Relaxed structures: Rb5NaSOTe

In Rb5NaSOTe, every Na atom was replaced by Li, K or Ag. Each began in the structure of Rb5NaSOTe, and the atoms and the lattice relaxed within its symmetry.

Rb5NaSOTe (P4mm), relaxed in r2SCAN (our DFT code):
{"group": "P4mm", "cell": {"a": 5.837, "c": 11.153}, "sites": [["Na", "1a", 0, 0, 0.5434], ["O", "1a", 0, 0, 0.7365], ["Rb", "1a", 0, 0, 0.9749], ["Rb", "2c", 0, 0.5, 0.2084], ["Rb", "2c", 0, 0.5, 0.7655], ["S", "1a", 0, 0, 0.313], ["Te", "1b", 0.5, 0.5, 0.9842]]}

Rb5NaSOTe (P4mm), relaxed in mBEEF (VASP):
{"group": "P4mm", "cell": {"a": 5.89, "c": 11.122}, "sites": [["Na", "1a", 0, 0, 0.5435], ["O", "1a", 0, 0, 0.7353], ["Rb", "1a", 0, 0, 0.9753], ["Rb", "2c", 0, 0.5, 0.2107], ["Rb", "2c", 0, 0.5, 0.7634], ["S", "1a", 0, 0, 0.3139], ["Te", "1b", 0.5, 0.5, 0.984]]}

Rb5LiSOTe (P4mm), relaxed in PBEsol (our DFT code):
{"group": "P4mm", "cell": {"a": 5.777, "c": 10.262}, "sites": [["Li", "1a", 0, 0, 0.5526], ["O", "1a", 0, 0, 0.7217], ["Rb", "1a", 0, 0, 0.9753], ["Rb", "2c", 0, 0.5, 0.2226], ["Rb", "2c", 0, 0.5, 0.7436], ["S", "1a", 0, 0, 0.3351], ["Te", "1b", 0.5, 0.5, 0.9829]]}

Rb5LiSOTe (P4mm), relaxed in mBEEF (VASP):
{"group": "P4mm", "cell": {"a": 5.886, "c": 10.357}, "sites": [["Li", "1a", 0, 0, 0.5552], ["O", "1a", 0, 0, 0.7194], ["Rb", "1a", 0, 0, 0.9739], ["Rb", "2c", 0, 0.5, 0.2252], ["Rb", "2c", 0, 0.5, 0.7387], ["S", "1a", 0, 0, 0.3411], ["Te", "1b", 0.5, 0.5, 0.9827]]}

Rb5KSOTe (P4mm), unstable to distortion according to a learned potential, relaxed in PBEsol (our DFT code):
{"group": "P4mm", "cell": {"a": 5.754, "c": 11.866}, "sites": [["K", "1a", 0, 0, 0.539], ["O", "1a", 0, 0, 0.7496], ["Rb", "1a", 0, 0, 0.9763], ["Rb", "2c", 0, 0.5, 0.1948], ["Rb", "2c", 0, 0.5, 0.7848], ["S", "1a", 0, 0, 0.2919], ["Te", "1b", 0.5, 0.5, 0.9839]]}

Rb5KSOTe (P4mm), unstable to distortion according to a learned potential, relaxed in mBEEF (VASP):
{"group": "P4mm", "cell": {"a": 5.874, "c": 12.046}, "sites": [["K", "1a", 0, 0, 0.5378], ["O", "1a", 0, 0, 0.7484], ["Rb", "1a", 0, 0, 0.9763], ["Rb", "2c", 0, 0.5, 0.1966], ["Rb", "2c", 0, 0.5, 0.784], ["S", "1a", 0, 0, 0.2915], ["Te", "1b", 0.5, 0.5, 0.9849]]}

Rb5AgSOTe (P4mm), relaxed in PBEsol (our DFT code):
{"group": "P4mm", "cell": {"a": 5.861, "c": 10.275}, "sites": [["Ag", "1a", 0, 0, 0.5422], ["O", "1a", 0, 0, 0.7372], ["Rb", "1a", 0, 0, 0.9832], ["Rb", "2c", 0, 0.5, 0.223], ["Rb", "2c", 0, 0.5, 0.7427], ["S", "1a", 0, 0, 0.3201], ["Te", "1b", 0.5, 0.5, 0.9858]]}

Rb5AgSOTe (P4mm), relaxed in mBEEF (VASP):
{"group": "P4mm", "cell": {"a": 5.974, "c": 10.44}, "sites": [["Ag", "1a", 0, 0, 0.5419], ["O", "1a", 0, 0, 0.7345], ["Rb", "1a", 0, 0, 0.9816], ["Rb", "2c", 0, 0.5, 0.2247], ["Rb", "2c", 0, 0.5, 0.7424], ["S", "1a", 0, 0, 0.3213], ["Te", "1b", 0.5, 0.5, 0.9864]]}
